Computed properties of SrCuZnAs2 (I-4m2)

This crystal was derived from SrPdZnAs2 (I-4m2) by replacing Pd by Cu.

We optimised the atoms and lattice with plane-wave r2SCAN in VASP, keeping the symmetry. For comparison we relaxed it with PBEsol (GPAW) and the machine-learned potential PET-MAD-S 1.6.

Computing times, on virtual CPUs of a shared Intel Xeon server
Method | k-points | One run
r2SCAN (VASP) | 9×9×9 | not given
r2SCAN (GPAW) | 9×9×9 | 5.1 min on 4 CPUs
PBEsol (GPAW) | 9×9×9 | 3.1 min on 2 CPUs
MS-B86bl (VASP) | 9×9×9 | not given
PET-MAD-S 1.6 | n/a | under 1 s on 1 CPU
One run is the wall time to compute the 5-atom cell from scratch, at fixed geometry with those k-points, plus any analysis of its bands, orbitals and charges, which differs between methods.

The density of states is a broadened average over interpolated bands, and can be 20% or more from the value at the Fermi level itself.

The crystal is tetragonal (I-4m2). Its primitive cell in extended XYZ format, in Å:
5
Lattice="0 -4.0154 0 -4.0154 0 0 2.0077 -2.0077 -6.3575" pbc="T T T"
Zn -2.008 -4.015 -3.179
As -2.008 -2.008 -1.683
As 0 -4.015 -4.675
Sr 0 0 0
Cu 0 -2.008 -3.179

Method | Formation energy (eV/atom) | Volume per atom (Å³) | Bulk modulus (GPa) | Density of states at E_F (states/eV per atom)
r2SCAN | −0.649 | 20.50 | n/a | 0.36
PBEsol | −0.544 | 19.78 | n/a | 0.34
PET-MAD-S 1.6 | −0.655 | 20.48 | 60 | n/a

It has no band gap in r2SCAN, and the states at the Fermi level are mainly As p and Cu d.

At 0 K, PET-MAD-S 1.6 finds no imaginary vibration in a supercell of 20 atoms.